Relaxed structures: Co4Pd3Ni3

The amount of Cu in Co4Pd3Ni3 was varied, by putting it in place of one Ni atom (next to 9 Ni and 3 Pd) in cells of 30 and 20 atoms. In each cell the atoms and the lattice relaxed.

Cu substituting for Ni (next to 9 Ni and 3 Pd) in Co4Pd3Ni3 (P3m1), 11.1% Cu, spin-polarized, relaxed in r2SCAN:
{"group": "P31m", "cell": {"a": 4.508, "c": 20.762}, "sites": [["Co", "1a", 0, 0, 0.343], ["Co", "1a", 0, 0, 0.738], ["Co", "2b", "1/3", "2/3", 0.3428], ["Co", "2b", "1/3", "2/3", 0.7389], ["Co", "3c", 0, 0.6669, 0.0628], ["Co", "3c", 0, 0.6669, 0.2518], ["Cu", "1a", 0, 0, 0.5517], ["Ni", "1a", 0, 0, 0.1567], ["Ni", "2b", "1/3", "2/3", 0.1567], ["Ni", "2b", "1/3", "2/3", 0.5526], ["Ni", "3c", 0, 0.6644, 0.6465], ["Pd", "1a", 0, 0, 0.9596], ["Pd", "2b", "1/3", "2/3", 0.9597], ["Pd", "3c", 0, 0.6654, 0.4469], ["Pd", "3c", 0, 0.6668, 0.842]]}

Cu substituting for Ni (next to 9 Ni and 3 Pd) in Co4Pd3Ni3 (P3m1), 11.1% Cu, spin-polarized, relaxed in PBEsol:
{"group": "P31m", "cell": {"a": 4.479, "c": 20.565}, "sites": [["Co", "1a", 0, 0, 0.3426], ["Co", "1a", 0, 0, 0.7387], ["Co", "2b", "1/3", "2/3", 0.3424], ["Co", "2b", "1/3", "2/3", 0.7393], ["Co", "3c", 0, 0.6665, 0.251], ["Co", "3c", 0, 0.667, 0.063], ["Cu", "1a", 0, 0, 0.5519], ["Ni", "1a", 0, 0, 0.1562], ["Ni", "2b", "1/3", "2/3", 0.1561], ["Ni", "2b", "1/3", "2/3", 0.5523], ["Ni", "3c", 0, 0.6632, 0.6472], ["Pd", "1a", 0, 0, 0.9596], ["Pd", "2b", "1/3", "2/3", 0.9596], ["Pd", "3c", 0, 0.6656, 0.4466], ["Pd", "3c", 0, 0.6667, 0.8426]]}

Cu substituting for Ni (next to 9 Ni and 3 Pd) in Co4Pd3Ni3 (P3m1), 16.7% Cu, spin-polarized, relaxed in r2SCAN:
20
Lattice="2.6041 0 0 -1.302 2.2552 0 0 0 41.5834" pbc="T T T"
Co 1.302 0.752 1.287
Ni 0 0 3.236
Co 1.302 0.752 5.21
Co 0 0 7.1
Pd 1.302 0.752 9.261
Cu 0 0 11.475
Ni 1.302 0.752 13.476
Co 0 0 15.386
Pd 1.302 0.752 17.533
Pd 0 0 19.976
Co 1.302 0.752 22.12
Ni 0 0 24.07
Co 1.302 0.752 26.043
Co 0 0 27.934
Pd 1.302 0.752 30.092
Ni 0 0 32.279
Ni 1.302 0.752 34.212
Co 0 0 36.136
Pd 1.302 0.752 38.283
Pd 0 0 40.726

Cu substituting for Ni (next to 9 Ni and 3 Pd) in Co4Pd3Ni3 (P3m1), 16.7% Cu, spin-polarized, relaxed in PBEsol:
20
Lattice="2.5838 0 0 -1.2919 2.2377 0 0 0 41.2244" pbc="T T T"
Co 1.292 0.746 1.271
Ni 0 0 3.189
Co 1.292 0.746 5.145
Co 0 0 7.021
Pd 1.292 0.746 9.181
Cu 0 0 11.377
Ni 1.292 0.746 13.379
Co 0 0 15.271
Pd 1.292 0.746 17.399
Pd 0 0 19.807
Co 1.292 0.746 21.935
Ni 0 0 23.854
Co 1.292 0.746 25.808
Co 0 0 27.69
Pd 1.292 0.746 29.833
Ni 0 0 31.998
Ni 1.292 0.746 33.935
Co 0 0 35.828
Pd 1.292 0.746 37.958
Pd 0 0 40.366

Cu substituting for Ni (next to 9 Ni and 3 Pd) in Co4Pd3Ni3 (P3m1), 16.7% Cu, spin-polarized, relaxed in HSE06:
20
Lattice="2.6729 0 0 -1.3365 2.3148 0 0 0 42.1795" pbc="T T T"
Co 1.336 0.772 1.292
Ni 0 0 3.276
Co 1.336 0.772 5.305
Co 0 0 7.232
Pd 1.336 0.772 9.391
Cu 0 0 11.604
Ni 1.336 0.772 13.64
Co 0 0 15.64
Pd 1.336 0.772 17.815
Pd 0 0 20.246
Co 1.336 0.772 22.394
Ni 0 0 24.379
Co 1.336 0.772 26.412
Co 0 0 28.342
Pd 1.336 0.772 30.5
Ni 0 0 32.685
Ni 1.336 0.772 34.697
Co 0 0 36.727
Pd 1.336 0.772 38.894
Pd 0 0 41.322
